Relaxed structures: Fe4Ir

The outermost plane of Fe on both faces of a (110) film of Fe4Ir was replaced by Mn, Mo or Ru. The film has 10 atoms in its cell. They relaxed, at the in-plane lattice that an earlier step gave it.

A (110) film of Fe4Ir, about 9 Å thick ({310} on the underlying cubic axes), spin-polarized, relaxed in PBEsol:
10
Lattice="4.7742 -0.0001 0 -0.8416 2.707 0 0 0 21.3329" pbc="T T F"
Fe 3.015 2.422 6.569
Fe 1.813 0.564 7.444
Ir -0.406 1.358 8.376
Fe 2.137 2.149 9.314
Fe 0.892 0.277 10.278
Fe 3.461 1.076 11.055
Fe 1.375 1.912 12.019
Ir 3.918 2.702 12.957
Fe 2.541 0.79 13.889
Fe 0.497 1.639 14.764

A (110) film of Fe4Ir, about 9 Å thick ({310} on the underlying cubic axes), spin-polarized, relaxed in r2SCAN:
10
Lattice="4.7742 -0.0001 0 -0.8416 2.707 0 0 0 21.3329" pbc="T T F"
Fe 3.15 2.464 6.4
Fe 1.833 0.57 7.285
Ir -0.38 1.366 8.276
Fe 2.168 2.158 9.254
Fe 0.891 0.277 10.241
Fe 3.462 1.076 11.091
Fe 1.344 1.902 12.079
Ir 3.892 2.694 13.057
Fe 2.52 0.783 14.048
Fe 0.361 1.597 14.933

A (110) film of Fe4Ir, about 9 Å thick ({310} on the underlying cubic axes), with Mn for the outermost Fe, spin-polarized, relaxed in PBEsol:
10
Lattice="4.7742 -0.0001 0 -0.8416 2.707 0 0 0 21.1939" pbc="T T F"
Mn 3.124 2.455 6.403
Fe 1.808 0.562 7.41
Ir -0.391 1.363 8.314
Fe 2.142 2.15 9.238
Fe 0.888 0.276 10.214
Fe 3.466 1.078 10.98
Fe 1.37 1.91 11.956
Ir 3.903 2.698 12.88
Fe 2.545 0.791 13.784
Mn 0.388 1.605 14.791

A (110) film of Fe4Ir, about 9 Å thick ({310} on the underlying cubic axes), with Mn for the outermost Fe, spin-polarized, relaxed in r2SCAN:
10
Lattice="4.7742 -0.0001 0 -0.8416 2.707 0 0 0 21.1939" pbc="T T F"
Mn 3.221 2.486 6.178
Fe 1.81 0.563 7.259
Ir -0.386 1.364 8.224
Fe 2.175 2.161 9.187
Fe 0.886 0.275 10.158
Fe 3.468 1.078 11.036
Fe 1.337 1.9 12.007
Ir 3.898 2.696 12.97
Fe 2.543 0.791 13.935
Mn 0.291 1.575 15.016

A (110) film of Fe4Ir, about 9 Å thick ({310} on the underlying cubic axes), with Mo for the outermost Fe, spin-polarized, relaxed in PBEsol:
10
Lattice="4.7742 -0.0001 0 -0.8416 2.707 0 0 0 21.1939" pbc="T T F"
Mo 3.078 2.441 6.394
Fe 1.812 0.563 7.264
Ir -0.416 1.355 8.336
Fe 2.074 2.129 9.214
Fe 0.901 0.28 10.255
Fe 3.453 1.073 10.938
Fe 1.438 1.931 11.98
Ir 3.927 2.705 12.857
Fe 2.542 0.79 13.93
Mo 0.434 1.619 14.8

A (110) film of Fe4Ir, about 9 Å thick ({310} on the underlying cubic axes), with Mo for the outermost Fe, spin-polarized, relaxed in r2SCAN:
10
Lattice="4.7742 -0.0001 0 -0.8416 2.707 0 0 0 21.1939" pbc="T T F"
Mo 3.166 2.469 6.214
Fe 1.819 0.566 7.124
Ir -0.379 1.367 8.219
Fe 2.151 2.153 9.17
Fe 0.895 0.278 10.186
Fe 3.459 1.075 11.008
Fe 1.36 1.907 12.024
Ir 3.891 2.694 12.975
Fe 2.534 0.788 14.07
Mo 0.346 1.592 14.98

A (110) film of Fe4Ir, about 9 Å thick ({310} on the underlying cubic axes), with Ru for the outermost Fe, spin-polarized, relaxed in PBEsol:
10
Lattice="4.7742 -0.0001 0 -0.8416 2.707 0 0 0 21.1939" pbc="T T F"
Ru 3.008 2.419 6.47
Fe 1.756 0.546 7.276
Ir -0.382 1.366 8.345
Fe 2.088 2.134 9.211
Fe 0.901 0.28 10.256
Fe 3.452 1.073 10.938
Fe 1.423 1.927 11.983
Ir 3.894 2.695 12.849
Fe 2.598 0.808 13.918
Ru 0.504 1.641 14.724

A (110) film of Fe4Ir, about 9 Å thick ({310} on the underlying cubic axes), with Ru for the outermost Fe, spin-polarized, relaxed in r2SCAN (doubtful):
10
Lattice="4.7742 -0.0001 0 -0.8416 2.707 0 0 0 21.1939" pbc="T T F"
Ru 3.108 2.451 6.237
Fe 1.829 0.569 7.151
Ir -0.382 1.366 8.218
Fe 2.165 2.157 9.178
Fe 0.892 0.277 10.165
Fe 3.462 1.076 11.029
Fe 1.347 1.903 12.016
Ir 3.894 2.695 12.976
Fe 2.525 0.785 14.043
Ru 0.404 1.61 14.957
